Relaxed structures: Ni3RuSi8

One point defect at a time was put into Ni3RuSi8: Si vacancy; Ni vacancy. The perfect cell has 24 atoms. Its lattice was held, and the atoms relaxed.

A neutral Si vacancy in Ni3RuSi8 (Pm-3m), 24-atom cell, relaxed in PBE (VASP):
{"group": "R3m", "cell": {"a": 7.767, "c": 19.026}, "sites": [["Ni", "9b", 0.0024, 0.5012, 0.0004], ["Ni", "9b", 0.1677, 0.3353, 0.8336], ["Ru", "3a", 0, 0, 0.4982], ["Ru", "3a", 0, 0, 0.999], ["Si", "3a", 0, 0, 0.1269], ["Si", "3a", 0, 0, 0.3741], ["Si", "3a", 0, 0, 0.8729], ["Si", "9b", 0.0047, 0.5023, 0.8764], ["Si", "9b", 0.01, 0.505, 0.3753], ["Si", "9b", 0.1703, 0.3406, 0.9577], ["Si", "9b", 0.1715, 0.3429, 0.4572]]}

A neutral Ni vacancy in Ni3RuSi8 (Pm-3m), 24-atom cell, relaxed in PBE (VASP):
{"group": "I-42m", "cell": {"a": 7.767, "c": 10.985}, "sites": [["Ni", "2b", 0, 0, 0.5], ["Ni", "8i", 0.221, 0.221, 0.7605], ["Ru", "4c", 0, 0.5, 0], ["Si", "16j", 0.0145, 0.2463, 0.3709], ["Si", "16j", 0.0268, 0.2449, 0.1269]]}
